Magnetic moments of Cs2Co3O4 (C2/c)

The starting structure is that of Rb2Zn3O4 (C2/c), with Zn replaced by Co, and Rb replaced by Cs.

Method
VASP relaxed the atoms and the lattice in PBE+U, with PBE PAW potentials (O, Co, Cs_sv), a 520 eV cutoff, Gaussian smearing of 0.05 eV, U = 3.32 eV on Co d and 4×4×4 k-points along the computed cell's own vectors. r2SCAN was run once at that geometry, with no U, from the same starting spins. The spins are collinear and spin–orbit coupling is left out, so no moment has an orbital part. An atom's moment is the part within a sphere round it, so the atoms' moments needn't add up to the cell's. In a test, such moments on V to Ni lay typically 0.2 to 0.4 μB from measured ordered moments. In a test, a search of spin orders like the one below ended with antiparallel spins for three in four known antiferromagnets, and with parallel ones for seven in eight ferromagnets.

Computing times, on virtual CPUs of a shared Intel Xeon server
Method | k-points | Work | Runs | Total CPU time
PBE+U (VASP) | 4×4×4 | 1 cell of 18 atoms, relaxed | 11 | 11 h
r2SCAN (VASP) | 4×4×4 | 1 cell of 18 atoms, fixed geometry | 1 | 3 h
A total includes any relaxation, mostly from another method's geometry, and further runs for band edges, spin states, other properties or references, whose cells and meshes can differ.

The PBE+U formation energy is against the pure elements, each relaxed by the same method but with no U on Co. It includes the fitted corrections of Wang et al. (2021) that the Materials Project uses: −0.687 eV for each O and −1.638 eV for each Co. In a test on known compounds, such values lay typically 0.05 eV per atom from measured enthalpies, and over 0.18 in one case of ten. It doesn't show whether the crystal is stable against other compounds.

Results
Property | Method and value
Net spin moment of the 18-atom cell | PBE+U gives 0.00 μB, r2SCAN gives 0.00 μB
Formation energy | PBE+U gives −1.313 eV/atom
Volume | PBE+U gives 17.27 Å³ per atom

In PBE+U the state given has antiparallel spins that cancel, and a gap at the computed k-points. Its spins started with sizes of 4 μB on Co. The crystal was first relaxed from a start with parallel spins, and two other patterns of signs were then tried at that geometry. The lower lay 46 meV per atom of Co below the first state, so it was relaxed in its turn and is the one given. The first had parallel spins, with a net moment of 18.00 μB for this cell. An order that wasn't tried may lie lower. The relaxation kept the symmetry of the atoms and their starting spins. Any distortions of under 0.02 Å were then averaged out.

Structure
The crystal is monoclinic (C2/c). Its 18-atom cell in fractional coordinates:
a, b, c = 8.625, 8.625, 5.861 Å; α, β, γ = 100.12°, 100.12°, 46.58°
O 0.1376 0.3745 0.2007
O 0.6255 0.8624 0.2993
O 0.8624 0.6255 0.7993
O 0.3745 0.1376 0.7007
O 0.5533 0.3048 0.4583
O 0.6952 0.4467 0.0417
O 0.3048 0.5533 0.9583
O 0.4467 0.6952 0.5417
Co 0.8102 0.5874 0.0948
Co 0.4126 0.1898 0.4052
Co 0.4862 0.5138 0.25
Co 0.5138 0.4862 0.75
Co 0.1898 0.4126 0.9052
Co 0.5874 0.8102 0.5948
Cs 0.2613 0.9648 0.0053
Cs 0.0352 0.7387 0.4947
Cs 0.7387 0.0352 0.9947
Cs 0.9648 0.2613 0.5053

Spin moments in μB, in the same order of atoms:
PBE+U: 0.05 −0.05 0.05 −0.05 −0.04 0.04 0.04 −0.04 2.61 −2.61 2.63 −2.63 2.61 −2.61 0.00 0.00 0.00 0.00
r2SCAN: 0.06 −0.07 0.07 −0.06 −0.06 0.06 0.06 −0.06 2.52 −2.52 2.55 −2.55 2.52 −2.52 0.00 0.00 0.00 0.00